Relaxed structures: Pb2CdSe2Te

One point defect at a time was put into Pb2CdSe2Te: Pb vacancy; Cd-on-Pb antisite; H interstitial. The perfect cell has 24 atoms. Its lattice was held, and the atoms relaxed.

A neutral Pb vacancy in Pb2CdSe2Te (P-3m1), 24-atom cell, relaxed in r2SCAN (VASP):
{"group": "P3m1", "cell": {"a": 8.67, "c": 10.638}, "sites": [["Cd", "1b", "1/3", "2/3", 0.0109], ["Cd", "3d", 0.329, 0.1645, 0.0041], ["Pb", "1c", "2/3", "1/3", 0.673], ["Pb", "3d", 0.0036, 0.5018, 0.3076], ["Pb", "3d", 0.1664, 0.3327, 0.6899], ["Se", "1a", 0, 0, 0.8603], ["Se", "1c", "2/3", "1/3", 0.1436], ["Se", "3d", 0.1713, 0.3425, 0.1363], ["Se", "3d", 0.5075, 0.015, 0.8564], ["Te", "1b", "1/3", "2/3", 0.5004], ["Te", "3d", 0.3275, 0.1638, 0.5062]]}

A neutral Pb vacancy in Pb2CdSe2Te (P-3m1), 24-atom cell, relaxed in PBEsol (GPAW):
{"group": "P3m1", "cell": {"a": 8.558, "c": 10.455}, "sites": [["Cd", "1b", "1/3", "2/3", 0.0088], ["Cd", "3d", 0.3291, 0.1645, 0.0054], ["Pb", "1c", "2/3", "1/3", 0.6714], ["Pb", "3d", 0.0018, 0.5009, 0.3098], ["Pb", "3d", 0.1666, 0.3332, 0.6911], ["Se", "1a", 0, 0, 0.8616], ["Se", "1c", "2/3", "1/3", 0.1405], ["Se", "3d", 0.1712, 0.3425, 0.1357], ["Se", "3d", 0.5063, 0.0127, 0.8571], ["Te", "1b", "1/3", "2/3", 0.4998], ["Te", "3d", 0.3233, 0.1617, 0.5034]]}

A neutral Cd-on-Pb antisite in Pb2CdSe2Te (P-3m1), 24-atom cell, relaxed in r2SCAN (VASP):
{"group": "P3m1", "cell": {"a": 8.67, "c": 10.638}, "sites": [["Cd", "1a", 0, 0, 0.2977], ["Cd", "1b", "1/3", "2/3", 0.9892], ["Cd", "3d", 0.3331, 0.1665, 0.0019], ["Pb", "1c", "2/3", "1/3", 0.6721], ["Pb", "3d", 0.0003, 0.5002, 0.3119], ["Pb", "3d", 0.1661, 0.3322, 0.6895], ["Se", "1a", 0, 0, 0.859], ["Se", "1c", "2/3", "1/3", 0.1439], ["Se", "3d", 0.0002, 0.5001, 0.8638], ["Se", "3d", 0.1583, 0.3166, 0.1497], ["Te", "1b", "1/3", "2/3", 0.5018], ["Te", "3d", 0.3215, 0.1608, 0.4954]]}

A neutral Cd-on-Pb antisite in Pb2CdSe2Te (P-3m1), 24-atom cell, relaxed in PBEsol (GPAW):
{"group": "P3m1", "cell": {"a": 8.558, "c": 10.455}, "sites": [["Cd", "1a", 0, 0, 0.3015], ["Cd", "1b", "1/3", "2/3", 0.9968], ["Cd", "3d", 0.3332, 0.1666, 0.0017], ["Pb", "1c", "2/3", "1/3", 0.6759], ["Pb", "3d", 0.1665, 0.333, 0.6901], ["Pb", "3d", 0.5001, 0.0003, 0.312], ["Se", "1a", 0, 0, 0.8595], ["Se", "1c", "2/3", "1/3", 0.1411], ["Se", "3d", 0, 0.5, 0.8632], ["Se", "3d", 0.1584, 0.3168, 0.1474], ["Te", "1b", "1/3", "2/3", 0.5008], ["Te", "3d", 0.3201, 0.16, 0.4939]]}

A neutral H interstitial in Pb2CdSe2Te (P-3m1), 24-atom cell, relaxed in r2SCAN (VASP):
25
Lattice="4.3349 -7.5083 0 4.3349 7.5083 0 0 0 10.6381" pbc="T T T"
Cd 2.22 -3.783 0.026
Cd 0.026 -0.042 0.047
Cd 2.218 3.75 0.046
Cd 4.658 -0.185 0.2
Se 4.383 -5.033 1.547
Se 2.197 -1.291 1.54
Se 4.385 2.497 1.54
Se 6.629 -1.326 1.609
Pb 2.224 1.221 3.328
Pb 4.419 4.958 3.311
Pb 4.386 -2.544 3.354
Pb 6.566 1.223 3.353
Te 2.172 -3.759 5.335
Te 0.051 -0.022 5.358
Te 4.384 -0.028 5.354
Te 2.211 3.723 5.358
Pb 4.25 -4.955 7.269
Pb 2.207 -1.294 7.337
Pb 4.387 2.49 7.338
Pb 6.556 -1.281 7.356
Se 2.009 1.341 9.046
Se 4.38 -2.556 9.158
Se 6.571 1.241 9.156
Se 4.383 4.978 9.169
H 3.161 0.676 9.884

A neutral H interstitial in Pb2CdSe2Te (P-3m1), 24-atom cell, relaxed in PBEsol (GPAW):
25
Lattice="4.2791 -7.4116 0 4.2791 7.4116 0 0 0 10.4546" pbc="T T T"
Cd 2.195 -3.738 0.022
Cd 0.03 -0.037 0.049
Cd 2.186 3.699 0.049
Cd 4.6 -0.185 0.203
Se 4.324 -4.967 1.509
Se 2.2 -1.261 1.496
Se 4.332 2.431 1.496
Se 6.557 -1.315 1.571
Pb 4.365 4.892 3.244
Pb 4.332 -2.506 3.296
Pb 2.194 1.204 3.27
Pb 6.476 1.207 3.296
Te 6.412 3.71 5.244
Te 0.054 -0.034 5.258
Te 4.328 -0.028 5.266
Te 2.196 3.676 5.258
Pb 4.191 -4.89 7.108
Pb 2.181 -1.268 7.229
Pb 6.474 -1.267 7.234
Pb 4.328 2.451 7.229
Se 1.954 1.342 8.894
Se 4.327 -2.506 9.004
Se 6.473 1.211 9.004
Se 4.331 4.911 9.029
H 3.103 0.679 9.742
